Relaxed structures: CoNi2Al4

Films of CoNi2Al4 with (0001) faces were cut to different thicknesses. Each has the bulk's composition, and bare surfaces. Indices refer to the conventional cell of the ordered crystal (R-3m). The in-plane lattice was held at the bulk's, and all atoms relaxed.

CoNi2Al4 (R-3m), relaxed in r2SCAN+rVV10:
{"group": "R-3m", "cell": {"a": 3.995, "c": 19.359}, "sites": [["Al", "6c", 0, 0, 0.1281], ["Al", "6c", 0, 0, 0.3785], ["Co", "3a", 0, 0, 0], ["Ni", "6c", 0, 0, 0.2538]]}

The (0001) surface of CoNi2Al4 (R-3m), 6.5 Å film, relaxed in r2SCAN:
7
Lattice="4.0025 0 0 -2.0012 3.4663 0 0 0 17.9633" pbc="T T F"
Al 2.001 1.155 6.554
Ni 0 0 7.42
Al 0 2.311 8.091
Co 2.001 1.155 8.982
Al 0 0 9.873
Ni 0 2.311 10.543
Al 2.001 1.155 11.41

The (0001) surface of CoNi2Al4 (R-3m), 6.5 Å film, relaxed in PBEsol:
7
Lattice="4.0015 0 0 -2.0007 3.4654 0 0 0 17.9633" pbc="T T F"
Al 2.001 1.155 6.551
Ni 0 0 7.416
Al 0 2.31 8.098
Co 2.001 1.155 8.982
Al 0 0 9.866
Ni 0 2.31 10.547
Al 2.001 1.155 11.413

The (0001) surface of CoNi2Al4 (R-3m), 6.5 Å film, relaxed in r2SCAN+rVV10:
7
Lattice="3.9949 0 0 -1.9975 3.4597 0 0 0 17.9633" pbc="T T F"
Al 1.997 1.153 6.551
Ni 0 0 7.424
Al 0 2.306 8.092
Co 1.997 1.153 8.982
Al 0 0 9.872
Ni 0 2.306 10.539
Al 1.997 1.153 11.412

The (0001) surface of CoNi2Al4 (R-3m), 12.9 Å film, relaxed in r2SCAN:
14
Lattice="4.0025 0 0 -2.0012 3.4663 0 0 0 24.4213" pbc="T T F"
Al 2.001 1.155 6.562
Ni 0 0 7.41
Al 0 2.311 8.064
Co 2.001 1.155 9.004
Al 0 0 9.828
Ni 0 2.311 10.513
Al 2.001 1.155 11.462
Al 0 2.311 12.959
Ni 2.001 1.155 13.909
Al 0 0 14.593
Co 0 2.311 15.418
Al 2.001 1.155 16.358
Ni 0 0 17.011
Al 0 2.311 17.859

The (0001) surface of CoNi2Al4 (R-3m), 12.9 Å film, relaxed in PBEsol:
14
Lattice="4.0015 0 0 -2.0007 3.4654 0 0 0 24.4213" pbc="T T F"
Al 2.001 1.155 6.561
Ni 0 0 7.41
Al 0 2.31 8.074
Co 2.001 1.155 9.008
Al 0 0 9.833
Ni 0 2.31 10.516
Al 2.001 1.155 11.464
Al 0 2.31 12.957
Ni 2.001 1.155 13.905
Al 0 0 14.588
Co 0 2.31 15.413
Al 2.001 1.155 16.348
Ni 0 0 17.011
Al 0 2.31 17.86

The (0001) surface of CoNi2Al4 (R-3m), 12.9 Å film, relaxed in r2SCAN+rVV10:
14
Lattice="3.9949 0 0 -1.9975 3.4597 0 0 0 24.4213" pbc="T T F"
Al 1.997 1.153 6.566
Ni 0 0 7.421
Al 0 2.306 8.071
Co 1.997 1.153 9.008
Al 0 0 9.836
Ni 0 2.306 10.515
Al 1.997 1.153 11.464
Al 0 2.306 12.957
Ni 1.997 1.153 13.906
Al 0 0 14.585
Co 0 2.306 15.413
Al 1.997 1.153 16.35
Ni 0 0 17.001
Al 0 2.306 17.856

The (0001) surface of CoNi2Al4 (R-3m), 19.4 Å film, relaxed in r2SCAN:
21
Lattice="4.0025 0 0 -2.0012 3.4663 0 0 0 30.8792" pbc="T T F"
Al 2.001 1.155 6.568
Ni 0 0 7.413
Al 0 2.311 8.06
Co 2.001 1.155 9.004
Al 0 0 9.829
Ni 0 2.311 10.508
Al 2.001 1.155 11.456
Al 0 2.311 12.953
Ni 2.001 1.155 13.893
Al 0 0 14.571
Co 0 2.311 15.44
Al 2.001 1.155 16.308
Ni 0 0 16.987
Al 0 2.311 17.926
Al 0 0 19.423
Ni 0 2.311 20.372
Al 2.001 1.155 21.05
Co 0 0 21.875
Al 0 2.311 22.82
Ni 2.001 1.155 23.467
Al 0 0 24.311

The (0001) surface of CoNi2Al4 (R-3m), 19.4 Å film, relaxed in PBEsol:
21
Lattice="4.0015 0 0 -2.0007 3.4654 0 0 0 30.8792" pbc="T T F"
Al 2.001 1.155 6.569
Ni 0 0 7.415
Al 0 2.31 8.073
Co 2.001 1.155 9.012
Al 0 0 9.837
Ni 0 2.31 10.514
Al 2.001 1.155 11.462
Al 0 2.31 12.955
Ni 2.001 1.155 13.893
Al 0 0 14.569
Co 0 2.31 15.44
Al 2.001 1.155 16.311
Ni 0 0 16.986
Al 0 2.31 17.924
Al 0 0 19.417
Ni 0 2.31 20.365
Al 2.001 1.155 21.042
Co 0 0 21.867
Al 0 2.31 22.806
Ni 2.001 1.155 23.464
Al 0 0 24.31

The (0001) surface of CoNi2Al4 (R-3m), 19.4 Å film, relaxed in r2SCAN+rVV10:
21
Lattice="3.9949 0 0 -1.9975 3.4597 0 0 0 30.8792" pbc="T T F"
Al 1.997 1.153 6.578
Ni 0 0 7.429
Al 0 2.306 8.074
Co 1.997 1.153 9.015
Al 0 0 9.843
Ni 0 2.306 10.516
Al 1.997 1.153 11.465
Al 0 2.306 12.958
Ni 1.997 1.153 13.897
Al 0 0 14.57
Co 0 2.306 15.44
Al 1.997 1.153 16.31
Ni 0 0 16.982
Al 0 2.306 17.922
Al 0 0 19.414
Ni 0 2.306 20.363
Al 1.997 1.153 21.036
Co 0 0 21.864
Al 0 2.306 22.806
Ni 1.997 1.153 23.45
Al 0 0 24.302
